Relaxed structures: MgB

In MgB, every Mg atom was replaced by Al, Ag or Cd. Each began in the structure of MgB, and the atoms and the lattice relaxed within its symmetry.

MgB (R-3m), relaxed in BEEF-vdW (VASP):
{"group": "R-3m", "cell": {"a": 3.126, "c": 17.951}, "sites": [["B", "6c", 0, 0, 0.3332], ["Mg", "6c", 0, 0, 0.0933]]}

MgB (R-3m), relaxed in LDA (GPAW):
{"group": "R-3m", "cell": {"a": 3.088, "c": 17.632}, "sites": [["B", "6c", 0, 0, 0.3332], ["Mg", "6c", 0, 0, 0.0925]]}

AlB (R-3m), relaxed in r2SCAN (VASP):
{"group": "R-3m", "cell": {"a": 2.99, "c": 16.312}, "sites": [["Al", "6c", 0, 0, 0.1011], ["B", "6c", 0, 0, 0.335]]}

AlB (R-3m), relaxed in PBEsol (VASP):
{"group": "R-3m", "cell": {"a": 3.001, "c": 16.314}, "sites": [["Al", "6c", 0, 0, 0.1008], ["B", "6c", 0, 0, 0.3353]]}

AlB (R-3m), relaxed in BEEF-vdW (VASP):
{"group": "R-3m", "cell": {"a": 3.004, "c": 16.368}, "sites": [["Al", "6c", 0, 0, 0.1011], ["B", "6c", 0, 0, 0.3354]]}

AlB (R-3m), relaxed in LDA (GPAW):
{"group": "R-3m", "cell": {"a": 2.979, "c": 16.158}, "sites": [["Al", "6c", 0, 0, 0.1007], ["B", "6c", 0, 0, 0.3354]]}

AgB (R-3m), relaxed in r2SCAN (VASP):
{"group": "R-3m", "cell": {"a": 2.994, "c": 19.079}, "sites": [["Ag", "6c", 0, 0, 0.1066], ["B", "6c", 0, 0, 0.3334]]}

AgB (R-3m), relaxed in PBEsol (VASP):
{"group": "R-3m", "cell": {"a": 2.99, "c": 18.422}, "sites": [["Ag", "6c", 0, 0, 0.1053], ["B", "6c", 0, 0, 0.3334]]}

AgB (R-3m), relaxed in BEEF-vdW (VASP):
{"group": "R-3m", "cell": {"a": 3.012, "c": 19.478}, "sites": [["Ag", "6c", 0, 0, 0.1056], ["B", "6c", 0, 0, 0.3334]]}

AgB (R-3m), relaxed in LDA (GPAW):
{"group": "R-3m", "cell": {"a": 2.963, "c": 18.192}, "sites": [["Ag", "6c", 0, 0, 0.1056], ["B", "6c", 0, 0, 0.3334]]}

CdB (R-3m), relaxed in r2SCAN (VASP):
{"group": "R-3m", "cell": {"a": 3.143, "c": 19.279}, "sites": [["B", "6c", 0, 0, 0.3333], ["Cd", "6c", 0, 0, 0.1036]]}

CdB (R-3m), relaxed in PBEsol (VASP):
{"group": "R-3m", "cell": {"a": 3.144, "c": 18.681}, "sites": [["B", "6c", 0, 0, 0.3333], ["Cd", "6c", 0, 0, 0.1034]]}

CdB (R-3m), relaxed in BEEF-vdW (VASP) (doubtful: it relaxed to a cell whose proportions differ from the given one's by over 8%):
{"group": "R-3m", "cell": {"a": 3.105, "c": 20.968}, "sites": [["B", "6c", 0, 0, 0.3333], ["Cd", "6c", 0, 0, 0.1023]]}

CdB (R-3m), relaxed in LDA (GPAW):
{"group": "R-3m", "cell": {"a": 3.113, "c": 18.23}, "sites": [["B", "6c", 0, 0, 0.3332], ["Cd", "6c", 0, 0, 0.1038]]}

AlB (R-3m), held on the lattice of MgB, relaxed in r2SCAN (VASP):
{"group": "R-3m", "cell": {"a": 3.12, "c": 17.897}, "sites": [["Al", "6c", 0, 0, 0.0983], ["B", "6c", 0, 0, 0.3354]]}

AlB (R-3m), held on the lattice of MgB, relaxed in PBEsol (VASP):
{"group": "R-3m", "cell": {"a": 3.118, "c": 17.864}, "sites": [["Al", "6c", 0, 0, 0.0975], ["B", "6c", 0, 0, 0.3355]]}

AlB (R-3m), held on the lattice of MgB, relaxed in BEEF-vdW (VASP):
{"group": "R-3m", "cell": {"a": 3.126, "c": 17.952}, "sites": [["Al", "6c", 0, 0, 0.0981], ["B", "6c", 0, 0, 0.3356]]}

AlB (R-3m), held on the lattice of MgB, relaxed in LDA (GPAW):
{"group": "R-3m", "cell": {"a": 3.088, "c": 17.631}, "sites": [["Al", "6c", 0, 0, 0.0976], ["B", "6c", 0, 0, 0.3356]]}
